Relaxed structures: Y2Rh3Sn5

The amount of Cd in Y2Rh3Sn5 was varied, by putting it in place of one Sn atom (site 2 of 5) in cells of 40 and 20 atoms. In each cell the atoms and the lattice relaxed.

Y2Rh3Sn5 (Cmc21), relaxed in r2SCAN:
{"group": "Cmc2_1", "cell": {"a": 4.411, "b": 26.354, "c": 7.233}, "sites": [["Rh", "4a", 0, 0.1063, 0.254], ["Rh", "4a", 0, 0.2776, 0.4731], ["Rh", "4a", 0, 0.4494, 0.2201], ["Sn", "4a", 0, 0.0963, 0.6238], ["Sn", "4a", 0, 0.2053, 0.1868], ["Sn", "4a", 0, 0.2101, 0.76], ["Sn", "4a", 0, 0.3804, 0.5068], ["Sn", "4a", 0, 0.4525, 0.8382], ["Y", "4a", 0, 0.0243, 0.9991], ["Y", "4a", 0, 0.3277, 0.9802]]}

Y2Rh3Sn5 (Cmc21), relaxed in PBEsol:
{"group": "Cmc2_1", "cell": {"a": 4.39, "b": 26.169, "c": 7.148}, "sites": [["Rh", "4a", 0, 0.1062, 0.2533], ["Rh", "4a", 0, 0.2773, 0.4736], ["Rh", "4a", 0, 0.4499, 0.2198], ["Sn", "4a", 0, 0.0967, 0.6262], ["Sn", "4a", 0, 0.2054, 0.1888], ["Sn", "4a", 0, 0.2093, 0.7601], ["Sn", "4a", 0, 0.3802, 0.504], ["Sn", "4a", 0, 0.4523, 0.8372], ["Y", "4a", 0, 0.0237, 0.9995], ["Y", "4a", 0, 0.3277, 0.9796]]}

Y2Rh3Sn5 (Cmc21), relaxed in r2SCAN+D3(BJ):
{"group": "Cmc2_1", "cell": {"a": 4.394, "b": 26.201, "c": 7.186}, "sites": [["Rh", "4a", 0, 0.1064, 0.2541], ["Rh", "4a", 0, 0.2775, 0.4726], ["Rh", "4a", 0, 0.4494, 0.2202], ["Sn", "4a", 0, 0.0966, 0.6253], ["Sn", "4a", 0, 0.2054, 0.1866], ["Sn", "4a", 0, 0.2098, 0.7596], ["Sn", "4a", 0, 0.3803, 0.5064], ["Sn", "4a", 0, 0.4523, 0.838], ["Y", "4a", 0, 0.024, 0.9996], ["Y", "4a", 0, 0.3276, 0.9797]]}

Y2Rh3Sn5 (Cmc21), relaxed in HSE06:
{"group": "Cmc2_1", "cell": {"a": 4.396, "b": 26.294, "c": 7.189}, "sites": [["Rh", "4a", 0, 0.1066, 0.2539], ["Rh", "4a", 0, 0.2776, 0.474], ["Rh", "4a", 0, 0.4493, 0.2194], ["Sn", "4a", 0, 0.0964, 0.6243], ["Sn", "4a", 0, 0.2053, 0.187], ["Sn", "4a", 0, 0.2098, 0.7609], ["Sn", "4a", 0, 0.3801, 0.5049], ["Sn", "4a", 0, 0.4523, 0.838], ["Y", "4a", 0, 0.0243, 0.9993], ["Y", "4a", 0, 0.3278, 0.9805]]}

Cd substituting for Sn (site 2 of 5) in Y2Rh3Sn5 (Cmc21), 5% Cd, relaxed in r2SCAN:
40
Lattice="4.4334 0.0251 7.1961 4.434 -0.0249 -7.1965 2.2172 13.1501 0.0457" pbc="T T T"
Rh 4.434 2.773 -5.462
Sn 6.678 7.548 -5.401
Sn 4.436 5.369 -4.86
Sn 6.651 10.589 -4.484
Sn 6.689 3.188 -3.687
Y 4.436 0.643 -3.623
Y 4.437 8.605 -3.413
Rh 6.584 5.871 -3.268
Sn 4.44 11.902 -2.413
Sn 8.861 11.898 -2.406
Sn 4.436 5.496 -1.76
Rh 6.65 10.359 -1.803
Rh 2.213 1.342 -1.629
Rh 6.651 1.342 -1.626
Sn 2.206 7.768 -1.264
Sn 6.66 7.764 -1.263
Sn 4.432 2.535 -0.935
Sn 4.435 10.004 -0.02
Sn 8.868 9.986 -0.009
Y 2.216 12.514 0.012
Y 6.654 12.526 0.022
Y 2.19 4.509 0.2
Y 6.677 4.506 0.2
Rh 4.431 7.326 0.224
Rh 8.866 7.291 0.28
Sn 2.196 1.241 1.133
Sn 6.672 1.242 1.135
Rh 4.432 2.723 1.741
Sn 6.621 7.571 1.795
Rh 4.437 11.819 2.035
Rh 8.867 11.818 2.031
Cd 4.435 5.399 2.322
Sn 6.653 10.603 2.707
Sn 6.61 3.213 3.509
Y 4.429 0.634 3.562
Y 4.433 8.646 3.79
Rh 6.724 5.897 3.928
Sn 4.436 5.579 5.331
Rh 6.653 10.387 5.387
Sn 4.433 2.571 6.24

Cd substituting for Sn (site 2 of 5) in Y2Rh3Sn5 (Cmc21), 5% Cd, relaxed in PBEsol:
40
Lattice="4.4108 0.0253 7.1103 4.4112 -0.0245 -7.1106 2.2066 13.0601 0.0453" pbc="T T T"
Rh 4.411 2.748 -5.39
Sn 6.645 7.516 -5.341
Sn 4.413 5.335 -4.822
Sn 6.618 10.504 -4.447
Y 4.413 0.619 -3.579
Sn 6.655 3.169 -3.619
Y 4.414 8.546 -3.37
Rh 6.556 5.834 -3.243
Sn 4.418 11.815 -2.374
Sn 8.817 11.812 -2.366
Rh 6.617 10.293 -1.776
Sn 4.413 5.444 -1.747
Rh 2.202 1.319 -1.604
Rh 6.618 1.32 -1.601
Sn 2.195 7.711 -1.268
Sn 6.626 7.708 -1.267
Sn 4.409 2.528 -0.939
Sn 4.412 9.932 0.001
Sn 8.823 9.912 0.012
Y 2.205 12.447 0.014
Y 6.621 12.457 0.025
Y 2.188 4.479 0.202
Y 6.635 4.477 0.202
Rh 4.409 7.27 0.214
Rh 8.821 7.232 0.267
Sn 2.185 1.24 1.13
Sn 6.636 1.24 1.133
Rh 4.41 2.709 1.727
Sn 6.587 7.54 1.77
Rh 4.415 11.752 2.017
Rh 8.821 11.75 2.012
Cd 4.413 5.372 2.281
Sn 6.619 10.519 2.66
Y 4.406 0.614 3.52
Sn 6.576 3.194 3.491
Y 4.41 8.585 3.746
Rh 6.684 5.859 3.868
Sn 4.413 5.517 5.262
Rh 6.619 10.322 5.329
Sn 4.41 2.567 6.153

Cd substituting for Sn (site 2 of 5) in Y2Rh3Sn5 (Cmc21), 5% Cd, relaxed in r2SCAN+D3(BJ):
40
Lattice="4.4155 0.024 7.1509 4.4161 -0.0237 -7.1512 2.2084 13.0731 0.0436" pbc="T T T"
Rh 4.416 2.757 -5.426
Sn 6.651 7.513 -5.366
Sn 4.418 5.342 -4.832
Sn 6.624 10.517 -4.469
Sn 6.662 3.17 -3.66
Y 4.418 0.629 -3.603
Y 4.419 8.552 -3.387
Rh 6.56 5.839 -3.249
Sn 4.422 11.83 -2.398
Sn 8.826 11.827 -2.391
Sn 4.418 5.457 -1.75
Rh 6.623 10.298 -1.794
Rh 2.204 1.334 -1.618
Rh 6.625 1.335 -1.616
Sn 2.197 7.719 -1.257
Sn 6.633 7.716 -1.255
Sn 4.414 2.528 -0.939
Sn 4.417 9.944 -0.021
Sn 8.832 9.927 -0.011
Y 2.207 12.451 0.008
Y 6.627 12.462 0.018
Y 2.184 4.487 0.203
Y 6.648 4.484 0.203
Rh 4.413 7.278 0.224
Rh 8.83 7.246 0.279
Sn 2.187 1.237 1.128
Sn 6.645 1.238 1.13
Rh 4.415 2.71 1.73
Sn 6.594 7.535 1.784
Rh 4.419 11.749 2.02
Rh 8.831 11.749 2.015
Cd 4.418 5.372 2.309
Sn 6.627 10.531 2.678
Y 4.411 0.621 3.537
Sn 6.584 3.194 3.491
Y 4.415 8.592 3.77
Rh 6.695 5.863 3.902
Sn 4.418 5.537 5.299
Rh 6.626 10.325 5.351
Sn 4.415 2.565 6.192

Cd substituting for Sn (site 2 of 5) in Y2Rh3Sn5 (Cmc21), 5% Cd, relaxed in HSE06:
40
Lattice="4.4249 0.0253 7.1452 4.4254 -0.0243 -7.1455 2.214 13.1203 0.0452" pbc="T T T"
Rh 4.425 2.772 -5.425
Sn 6.664 7.538 -5.368
Sn 4.428 5.36 -4.826
Sn 6.638 10.562 -4.459
Y 4.428 0.636 -3.603
Sn 6.68 3.19 -3.641
Y 4.429 8.589 -3.386
Rh 6.568 5.859 -3.243
Sn 4.434 11.874 -2.392
Sn 8.844 11.868 -2.385
Rh 6.637 10.331 -1.789
Sn 4.428 5.474 -1.749
Rh 2.209 1.342 -1.612
Rh 6.639 1.342 -1.609
Sn 6.65 7.748 -1.255
Sn 2.2 7.751 -1.257
Sn 4.423 2.531 -0.939
Sn 4.427 9.977 -0.008
Sn 8.852 9.957 0.004
Y 2.212 12.489 0.011
Y 6.643 12.503 0.02
Y 2.174 4.492 0.189
Y 6.677 4.489 0.189
Rh 4.422 7.312 0.209
Rh 8.849 7.278 0.273
Sn 2.189 1.241 1.128
Sn 6.662 1.243 1.131
Rh 4.424 2.711 1.727
Sn 6.611 7.562 1.777
Rh 4.429 11.789 2.027
Rh 8.85 11.79 2.022
Cd 4.427 5.392 2.304
Sn 6.642 10.575 2.681
Y 4.419 0.626 3.532
Sn 6.593 3.215 3.504
Y 4.425 8.637 3.761
Rh 6.716 5.884 3.902
Sn 4.428 5.564 5.286
Rh 6.642 10.36 5.349
Sn 4.425 2.564 6.184

Cd substituting for Sn (site 2 of 5) in Y2Rh3Sn5 (Cmc21), 10% Cd, relaxed in r2SCAN:
20
Lattice="4.4463 0 -0.0001 -0.0002 0.0707 7.1983 2.2231 -13.0937 -0.1298" pbc="T T T"
Y 4.446 -8.62 0.169
Rh 2.225 -5.828 0.201
Sn 4.446 -11.858 0.95
Rh 2.223 -10.364 1.575
Sn 4.447 -5.592 1.762
Rh 2.221 -1.322 1.948
Cd 2.221 -7.716 2.316
Sn 4.445 -2.532 2.625
Y 2.225 -12.416 3.384
Sn 4.447 -9.823 3.351
Y 2.222 -4.483 3.743
Rh 4.443 -7.152 3.961
Sn 2.224 -1.184 4.693
Sn 2.22 -7.527 5.34
Rh 4.447 -2.703 5.317
Rh 4.448 -11.684 5.39
Sn 4.447 -5.277 5.924
Sn 2.225 -10.495 6.072
Sn 2.224 -3.075 7.112
Y 4.445 -0.554 7.124

Cd substituting for Sn (site 2 of 5) in Y2Rh3Sn5 (Cmc21), 10% Cd, relaxed in PBEsol:
20
Lattice="4.4222 0.0001 -0.0002 -0.0004 0.0651 7.1096 2.2109 -13.012 -0.1189" pbc="T T T"
Y 4.422 -8.563 0.166
Rh 2.213 -5.797 0.189
Sn 4.422 -11.776 0.968
Rh 2.211 -10.299 1.579
Sn 4.423 -5.539 1.733
Rh 2.209 -1.3 1.935
Cd 2.209 -7.664 2.268
Sn 4.42 -2.53 2.577
Sn 4.422 -9.764 3.346
Y 2.213 -12.362 3.361
Y 2.21 -4.458 3.699
Rh 4.419 -7.113 3.889
Sn 2.212 -1.187 4.652
Rh 4.424 -11.632 5.347
Sn 2.208 -7.502 5.264
Rh 4.423 -2.684 5.258
Sn 4.422 -5.253 5.827
Sn 2.213 -10.423 5.999
Y 4.42 -0.536 7.042
Sn 2.211 -3.065 7.051

Cd substituting for Sn (site 2 of 5) in Y2Rh3Sn5 (Cmc21), 10% Cd, relaxed in r2SCAN+D3(BJ):
20
Lattice="4.4294 0 -0.0001 -0.0002 0.0709 7.1523 2.2147 -13.0133 -0.13" pbc="T T T"
Y 4.429 -8.56 0.17
Rh 2.216 -5.799 0.204
Sn 4.429 -11.781 0.944
Rh 2.215 -10.299 1.565
Sn 4.43 -5.548 1.752
Rh 2.213 -1.313 1.935
Cd 2.212 -7.667 2.304
Sn 4.428 -2.526 2.597
Sn 4.43 -9.762 3.332
Y 2.217 -12.35 3.359
Y 2.214 -4.458 3.723
Rh 4.426 -7.106 3.934
Sn 2.216 -1.18 4.665
Sn 2.212 -7.488 5.307
Rh 4.43 -2.686 5.281
Rh 4.432 -11.613 5.354
Sn 4.43 -5.248 5.887
Sn 2.217 -10.422 6.023
Sn 2.215 -3.057 7.069
Y 4.428 -0.54 7.075

Cd substituting for Sn (site 2 of 5) in Y2Rh3Sn5 (Cmc21), 10% Cd, relaxed in HSE06:
20
Lattice="4.4398 -0.0002 -0.0005 -0.0008 0.0898 7.158 2.2205 -13.0484 -0.1644" pbc="T T T"
Y 4.439 -8.601 0.149
Rh 2.222 -5.815 0.194
Sn 4.44 -11.812 0.889
Rh 2.221 -10.327 1.526
Sn 4.441 -5.56 1.748
Rh 2.218 -1.313 1.923
Cd 2.217 -7.685 2.313
Sn 4.438 -2.518 2.593
Y 2.223 -12.363 3.305
Sn 4.441 -9.764 3.315
Y 2.219 -4.453 3.723
Rh 4.435 -7.106 3.953
Sn 2.221 -1.17 4.649
Rh 4.442 -11.627 5.311
Sn 2.217 -7.492 5.309
Rh 4.44 -2.681 5.278
Sn 4.44 -5.242 5.895
Sn 2.222 -10.447 5.982
Sn 2.22 -3.055 7.078
Y 4.438 -0.532 7.059
